Computed properties of TiRuIr2O8 (Cmm2)

The starting structure is that of IrO2 (P4_2/mnm), with 1/4 of the Ir replaced by Ti and 1/4 of the Ir replaced by Ru in one ordered arrangement.

We optimised the atoms and lattice with plane-wave PBE in VASP, keeping the symmetry. We then ran SCAN (VASP) on the result. For comparison we relaxed it with the machine-learned potential SevenNet-0.

Computing times, on virtual CPUs of a shared server
Method | k-points | One run
PBE (VASP) | 8×8×6 | 3.3 min on 4 CPUs
SCAN (VASP) | 8×8×6 | 5.3 min on 4 CPUs
SevenNet-0 | n/a | under 1 s on 1 CPU
One run is the wall time to compute the 12-atom cell from scratch, at fixed geometry with those k-points, plus any analysis of its bands, orbitals and charges, which differs between methods.

The density of states is a broadened average over interpolated bands, and can be 20% or more from the value at the Fermi level itself. The k-mesh alone can make changes of about 3% in the density of states, so its trend here is hardly resolved.

The crystal is orthorhombic (Cmm2). Its primitive cell in POSCAR format:
TiRuIr2O8
1.0
-3.2469 0 -3.227
3.2469 0 -3.227
0 -6.223 0
O Ti Ru Ir
8 1 1 2
Direct
0.3027 0.6973 0.9936
0.1932 0.1932 0.7518
0.6973 0.3027 0.9936
0.8068 0.8068 0.7518
0.3061 0.6939 0.5068
0.1936 0.1936 0.2475
0.6939 0.3061 0.5068
0.8064 0.8064 0.2475
0.5 0.5 0.7508
0 0 0.0001
0.5 0.5 0.249
0 0 0.5004

At 0 K, SevenNet-0 finds no imaginary vibration in a supercell of 48 atoms.

Property | Method and value
Formation energy (eV/atom) | PBE gives −1.387, SevenNet-0 gives −1.389
Volume per atom (Å³) | PBE gives 10.87, SevenNet-0 gives 10.93
Bulk modulus (GPa) | SevenNet-0 gives 237
Density of states within 0.4 eV of E_F (states/eV per atom) | PBE gives 0.50, SCAN gives 0.45

It has no band gap in PBE, and the states at the Fermi level are mainly Ru d, Ir d and O p.